Relaxed structures: TaIr2

In TaIr2, a fraction x of the Ir atoms was replaced by Ni. Every composition used one cell of 12 atoms with 8 of these sites, and the atoms and the lattice relaxed.

TaIr2 (P2/m), relaxed in r2SCAN (our DFT code):
{"group": "P2/m", "cell": {"a": 3.924, "b": 3.866, "c": 6.33, "beta": 108.05}, "sites": [["Ir", "1a", 0, 0, 0], ["Ir", "1e", 0.5, 0.5, 0], ["Ir", "2n", 0.1656, 0.5, 0.3314], ["Ta", "2m", 0.3436, 0, 0.6869]]}

TaIr2 (P2/m), relaxed in PBEsol (our DFT code):
{"group": "P2/m", "cell": {"a": 3.906, "b": 3.856, "c": 6.298, "beta": 108.06}, "sites": [["Ir", "1a", 0, 0, 0], ["Ir", "1e", 0.5, 0.5, 0], ["Ir", "2n", 0.1654, 0.5, 0.3309], ["Ta", "2m", 0.343, 0, 0.6857]]}

TaIr2 (P2/m), relaxed in LDA (VASP):
{"group": "P2/m", "cell": {"a": 3.894, "b": 3.846, "c": 6.277, "beta": 108.05}, "sites": [["Ir", "1a", 0, 0, 0], ["Ir", "1e", 0.5, 0.5, 0], ["Ir", "2n", 0.1656, 0.5, 0.3312], ["Ta", "2m", 0.3428, 0, 0.6855]]}

TaIr2 (P2/m), relaxed in BEEF-vdW (VASP):
{"group": "P2/m", "cell": {"a": 3.959, "b": 3.899, "c": 6.377, "beta": 108.08}, "sites": [["Ir", "1a", 0, 0, 0], ["Ir", "1e", 0.5, 0.5, 0], ["Ir", "2n", 0.1659, 0.5, 0.3319], ["Ta", "2m", 0.3431, 0, 0.686]]}

TaIr2 (P2/m), relaxed in r2SCAN+rVV10 (our DFT code):
{"group": "P2/m", "cell": {"a": 3.913, "b": 3.856, "c": 6.311, "beta": 108.05}, "sites": [["Ir", "1a", 0, 0, 0], ["Ir", "1e", 0.5, 0.5, 0], ["Ir", "2n", 0.1655, 0.5, 0.3313], ["Ta", "2m", 0.3434, 0, 0.6865]]}

TaIr2 (P2/m), relaxed in HSE06 (our DFT code):
{"group": "P2/m", "cell": {"a": 3.916, "b": 3.854, "c": 6.309, "beta": 108.07}, "sites": [["Ir", "1a", 0, 0, 0], ["Ir", "1e", 0.5, 0.5, 0], ["Ir", "2n", 0.1655, 0.5, 0.3314], ["Ta", "2m", 0.3442, 0, 0.6881]]}

TaIr2 (P2/m), relaxed in HSEsol (our DFT code):
{"group": "P2/m", "cell": {"a": 3.891, "b": 3.833, "c": 6.27, "beta": 108.07}, "sites": [["Ir", "1a", 0, 0, 0], ["Ir", "1e", 0.5, 0.5, 0], ["Ir", "2n", 0.1654, 0.5, 0.3312], ["Ta", "2m", 0.3441, 0, 0.6878]]}

Ta4NiIr7 (C2/m), relaxed in PBEsol (our DFT code):
{"group": "C2/m", "cell": {"a": 7.827, "b": 7.602, "c": 6.279, "beta": 108.11}, "sites": [["Ir", "2b", 0, 0.5, 0], ["Ir", "4e", 0.25, 0.25, 0], ["Ir", "8j", 0.0821, 0.2495, 0.3303], ["Ni", "2a", 0, 0, 0], ["Ta", "4i", 0.1693, 0, 0.689], ["Ta", "4i", 0.1745, 0.5, 0.686]]}

Ta4NiIr7 (C2/m), relaxed in r2SCAN+rVV10 (our DFT code):
{"group": "C2/m", "cell": {"a": 7.846, "b": 7.591, "c": 6.297, "beta": 108.11}, "sites": [["Ir", "2b", 0, 0.5, 0], ["Ir", "4e", 0.25, 0.25, 0], ["Ir", "8j", 0.0822, 0.249, 0.3307], ["Ni", "2a", 0, 0, 0], ["Ta", "4i", 0.1698, 0, 0.6897], ["Ta", "4i", 0.1743, 0.5, 0.6869]]}

Ta4NiIr7 (C2/m), relaxed in HSE06 (our DFT code):
{"group": "C2/m", "cell": {"a": 7.867, "b": 7.576, "c": 6.299, "beta": 108.18}, "sites": [["Ir", "2b", 0, 0.5, 0], ["Ir", "4e", 0.25, 0.25, 0], ["Ir", "8j", 0.0823, 0.2491, 0.3312], ["Ni", "2a", 0, 0, 0], ["Ta", "4i", 0.1705, 0, 0.6914], ["Ta", "4i", 0.1745, 0.5, 0.689]]}

Ta4Ni5Ir3 (C2/m), relaxed in PBEsol (our DFT code):
{"group": "C2/m", "cell": {"a": 7.628, "b": 7.505, "c": 6.039, "beta": 108.4}, "sites": [["Ir", "2b", 0, 0.5, 0], ["Ir", "4e", 0.25, 0.25, 0], ["Ni", "2a", 0, 0, 0], ["Ni", "4i", 0.1643, 0.5, 0.6656], ["Ni", "4i", 0.1683, 0, 0.6654], ["Ta", "8j", 0.0794, 0.245, 0.3183]]}

Ta4Ni5Ir3 (C2/m), relaxed in LDA (VASP):
{"group": "C2/m", "cell": {"a": 7.591, "b": 7.459, "c": 6.001, "beta": 108.43}, "sites": [["Ir", "2b", 0, 0.5, 0], ["Ir", "4e", 0.25, 0.25, 0], ["Ni", "2a", 0, 0, 0], ["Ni", "4i", 0.164, 0.5, 0.665], ["Ni", "4i", 0.1682, 0, 0.6651], ["Ta", "8j", 0.0797, 0.2443, 0.3193]]}

Ta4Ni5Ir3 (C2/m), relaxed in BEEF-vdW (VASP):
{"group": "C2/m", "cell": {"a": 7.747, "b": 7.615, "c": 6.125, "beta": 108.44}, "sites": [["Ir", "2b", 0, 0.5, 0], ["Ir", "4e", 0.25, 0.25, 0], ["Ni", "2a", 0, 0, 0], ["Ni", "4i", 0.1643, 0.5, 0.6638], ["Ni", "4i", 0.1671, 0, 0.6634], ["Ta", "8j", 0.0793, 0.2458, 0.3176]]}

Ta4Ni5Ir3 (C2/m), relaxed in r2SCAN+rVV10 (our DFT code):
{"group": "C2/m", "cell": {"a": 7.645, "b": 7.512, "c": 6.038, "beta": 108.47}, "sites": [["Ir", "2b", 0, 0.5, 0], ["Ir", "4e", 0.25, 0.25, 0], ["Ni", "2a", 0, 0, 0], ["Ni", "4i", 0.1639, 0.5, 0.6647], ["Ni", "4i", 0.1681, 0, 0.6643], ["Ta", "8j", 0.0793, 0.2449, 0.3179]]}

Ta4Ni5Ir3 (C2/m), relaxed in HSE06 (our DFT code):
{"group": "C2/m", "cell": {"a": 7.707, "b": 7.488, "c": 6.048, "beta": 108.67}, "sites": [["Ir", "2b", 0, 0.5, 0], ["Ir", "4e", 0.25, 0.25, 0], ["Ni", "2a", 0, 0, 0], ["Ni", "4i", 0.1616, 0.5, 0.6637], ["Ni", "4i", 0.1693, 0, 0.6605], ["Ta", "8j", 0.0786, 0.2459, 0.3154]]}

Ta4Ni5Ir3 (C2/m), relaxed in HSEsol (our DFT code):
{"group": "C2/m", "cell": {"a": 7.65, "b": 7.429, "c": 6.0, "beta": 108.64}, "sites": [["Ir", "2b", 0, 0.5, 0], ["Ir", "4e", 0.25, 0.25, 0], ["Ni", "2a", 0, 0, 0], ["Ni", "4i", 0.1616, 0.5, 0.6637], ["Ni", "4i", 0.1694, 0, 0.6612], ["Ta", "8j", 0.0787, 0.2454, 0.3161]]}

Ta4Ni7Ir (C2/m), relaxed in PBEsol (our DFT code):
{"group": "C2/m", "cell": {"a": 7.413, "b": 7.353, "c": 6.024, "beta": 107.95}, "sites": [["Ir", "2b", 0, 0.5, 0], ["Ni", "2a", 0, 0, 0], ["Ni", "4e", 0.25, 0.25, 0], ["Ni", "8j", 0.0838, 0.2505, 0.3348], ["Ta", "4i", 0.1676, 0, 0.6851], ["Ta", "4i", 0.1741, 0.5, 0.6832]]}

Ta4Ni7Ir (C2/m), relaxed in r2SCAN+rVV10 (our DFT code):
{"group": "C2/m", "cell": {"a": 7.415, "b": 7.348, "c": 6.037, "beta": 107.93}, "sites": [["Ir", "2b", 0, 0.5, 0], ["Ni", "2a", 0, 0, 0], ["Ni", "4e", 0.25, 0.25, 0], ["Ni", "8j", 0.0839, 0.2503, 0.335], ["Ta", "4i", 0.1678, 0, 0.6857], ["Ta", "4i", 0.1741, 0.5, 0.6836]]}

Ta4Ni7Ir (C2/m), relaxed in HSE06 (our DFT code):
{"group": "C2/m", "cell": {"a": 7.496, "b": 7.293, "c": 6.068, "beta": 108.12}, "sites": [["Ir", "2b", 0, 0.5, 0], ["Ni", "2a", 0, 0, 0], ["Ni", "4e", 0.25, 0.25, 0], ["Ni", "8j", 0.0849, 0.2499, 0.3403], ["Ta", "4i", 0.1699, 0, 0.6875], ["Ta", "4i", 0.173, 0.5, 0.6858]]}

TaNi2 (started in Cmmm), relaxed in BEEF-vdW (VASP):
{"group": "P2/m", "cell": {"a": 3.707, "b": 3.735, "c": 6.071, "beta": 107.75}, "sites": [["Ni", "1a", 0, 0, 0], ["Ni", "1e", 0.5, 0.5, 0], ["Ni", "2n", 0.1663, 0.5, 0.3328], ["Ta", "2m", 0.3423, 0, 0.6845]]}

TaNi2 (Cmmm), relaxed in r2SCAN+rVV10 (our DFT code):
{"group": "Cmmm", "cell": {"a": 3.641, "b": 11.394, "c": 3.676}, "sites": [["Ni", "2a", 0, 0, 0], ["Ni", "2c", 0, 0.5, 0.5], ["Ni", "4j", 0, 0.1648, 0.5], ["Ta", "4i", 0, 0.3429, 0]]}

TaNi2 (started in Cmmm), relaxed in HSEsol (our DFT code):
{"group": "P2/m", "cell": {"a": 3.607, "b": 3.658, "c": 5.957, "beta": 107.58}, "sites": [["Ni", "1a", 0, 0, 0], ["Ni", "1e", 0.5, 0.5, 0], ["Ni", "2n", 0.1686, 0.5, 0.3377], ["Ta", "2m", 0.3435, 0, 0.6873]]}
